Monoclinic Y2BNBr2 from first principles

The starting structure is that of YCI (C2/m), with I replaced by Br and C replaced by equal parts of B and N in one ordered arrangement.

How was it computed?
VASP relaxed the cell in PBE+D3(BJ), with PBE PAW potentials (B, N, Br, Y_sv), a 520 eV cutoff, Gaussian smearing of 0.1 eV.

Computing times, on virtual CPUs of a shared server
Method | k-points | One run
PBE+D3(BJ) (VASP) | 10×10×4 | 3.5 min on 1 CPU
One run is the wall time to compute the 6-atom cell from scratch, at fixed geometry with those k-points, plus any analysis of its bands, orbitals and charges, which differs between methods.

The density of states is a broadened average over interpolated bands, and can be 20% or more from the value at the Fermi level itself. The formation energy's elemental references include the Br2 molecule. The k-mesh alone can make changes of about 3% in the density of states, so its trend here is hardly resolved.

Where are the atoms?
{"space_group": "Cm (No. 8)", "abc_angstrom": [6.945, 3.762, 9.92], "angles": [90, 94.83, 90], "sites": [["B", "2a", 0.5684, 0, 0.9643], ["N", "2a", 0.4245, 0, 0.0492], ["Br", "2a", 0.1802, 0, 0.655], ["Br", "2a", 0.8285, 0, 0.3368], ["Y", "2a", 0.1416, 0, 0.1496], ["Y", "2a", 0.8568, 0, 0.8452]]}

What does the calculation predict?
Property | PBE+D3(BJ)
Formation energy (eV/atom) | −1.497
Volume per atom (Å³) | 21.52
Density of states at E_F (states/eV per atom) | 0.34

It has no band gap in PBE+D3(BJ), and the states at the Fermi level are mainly Y d.